Mg2SnCdS4 (P4/mmm)

Mg2SnCdS4 was modelled from Mg2SnZnO4 (P4/mmm; itself made from Mg3ZnO4 by substitution) by replacing Zn by Cd, then replacing O by S.

Method
We optimised the atoms and lattice with plane-wave PBEsol in GPAW, keeping the symmetry. For comparison we relaxed it with the machine-learned potential MACE-MPA-0.

Computing times, on virtual CPUs of a shared server
Method | k-points | One run
PBEsol (GPAW) | 9×9×3 | 3.1 min on 2 CPUs
r2SCAN (VASP) | 9×9×3 | not given
MACE-MPA-0 | n/a | under 1 s on 1 CPU
One run is the wall time to compute the 8-atom cell from scratch, at fixed geometry with those k-points, plus any analysis of its bands, orbitals and charges, which differs between methods.

The density of states is a broadened average over interpolated bands, and can be 20% or more from the value at the Fermi level itself. The formation energy's elemental references include the S8 molecule.

Structure
The crystal is tetragonal (P4/mmm). Its primitive cell in fractional coordinates:
a, b, c = 3.838, 3.838, 10.757 Å; α, β, γ = 90°, 90°, 90°
S 0 0 0.2435
S 0.5 0.5 0
S 0 0 0.7565
S 0.5 0.5 0.5
Mg 0.5 0.5 0.7576
Mg 0.5 0.5 0.2424
Cd 0 0 0
Sn 0 0 0.5

Properties
Method | Formation energy (eV/atom) | Volume per atom (Å³) | Bulk modulus (GPa) | Density of states at E_F (states/eV per atom)
PBEsol | −0.937 | 19.81 | n/a | 0.08
MACE-MPA-0 | −0.862 | 20.76 | 63 | n/a

It has no band gap in PBEsol.

Stability
At 0 K, MACE-MPA-0 finds it unstable, with imaginary vibration at the zone centre (down to 36i cm⁻¹).